Computed properties of ZrTiSn (P4/nmm)

The starting structure is a calculated one from the Alexandria database (agm002322178).

Method
Our DFT code relaxed the cell in r2SCAN, with our DFT code's soft PAW datasets, plane waves to 500 eV, Gaussian smearing of 0.1 eV. A copy was also relaxed with PBEsol (our DFT code).

Computing times, on virtual CPUs of a shared AMD EPYC server
Method | k-points | One run
r2SCAN (our DFT code) | 10×10×5 | 51 s on 1 CPU
PBEsol (our DFT code) | 10×10×5 | 30 s on 1 CPU
SCAN (GPAW) | 10×10×5 | not given
HSE06 (our DFT code) | 8×8×4 | 53 s on 4 CPUs
HISS (our DFT code) | 8×8×4 | 58 s on 4 CPUs
PBEsol+DMFT (w2dynamics) | 10×10×6 | not given
One run is the wall time to compute the 6-atom cell from scratch, at fixed geometry with those k-points, plus any analysis of its bands, orbitals and charges, which differs between methods. DMFT's k-points and times are for primitive cells, which can have fewer atoms, and one run covers its bands and all the iterations of its loop.

The plasma energy is the unscreened one, from the bands' slopes on the Fermi surface, which was sampled on a fine grid of its own, and not on the k-mesh. It is not the plasmon's energy, which is shifted by transitions between bands. Among metals that have been measured, Drude fits to optical data mostly come within 10% of such values for simple and noble metals. They are up to about 40% lower for transition metals and their compounds, and lower still for strongly correlated ones. The mean over directions is a root mean square, and can be far from the value in any one direction: here the values in the basal plane and along c differ by a factor of up to 2.3. The resistivity is only the part that phonons cause in a perfect, ordered crystal, by the Boltzmann equation with harmonic phonons and no thermal expansion. In tests, half of 74 compounds measured 1.1 to 2 times r2SCAN's value, or 1.2 to 2.1 times PBEsol's, in part from their defects. A quarter measured more, carbides often several times as much, and a few about a third less than was computed. The mean over directions is the inverse of the mean conductivity, and is near a polycrystal's value.

Properties
Formation energy (eV/atom): r2SCAN gives −0.508, PBEsol gives −0.512
Volume per atom (Å³): r2SCAN gives 20.96, PBEsol gives 20.32
Resistivity from phonons at 300 K (mean over directions), in μΩ cm: r2SCAN gives 45.7, PBEsol gives 40.4
Drude plasma energy (mean over directions), in eV: r2SCAN gives 3.47, PBEsol gives 3.51

It has no band gap in r2SCAN, and the states at the Fermi level are mainly Ti d and Zr d. It has none in HSE06 or HISS either. Dynamical mean-field theory (PBEsol+DMFT in w2dynamics; U = 3.7 eV and J = 0.57 eV on Ti d) describes the paramagnet at 600 K. Such results depend on U and J. The paramagnet is a Fermi liquid. It has a mass enhancement of 1.3 and no large unscreened d moment.

Stability
At 0 K, r2SCAN finds no imaginary vibration in a supercell of 108 atoms.

Structure
The crystal is tetragonal (P4/nmm). Its primitive cell in JSON:
{"lattice_angstrom": [[4.0273, 0.0, 0.0], [0.0, 4.0273, 0.0], [0.0, 0.0, 7.7536]], "species": ["Ti", "Ti", "Zr", "Zr", "Sn", "Sn"], "fractional": [[0.0, 0.0, 0.0], [0.5, 0.5, 0.0], [0.5, 0.0, 0.3532], [0.0, 0.5, 0.6468], [0.5, 0.0, 0.7375], [0.0, 0.5, 0.2625]]}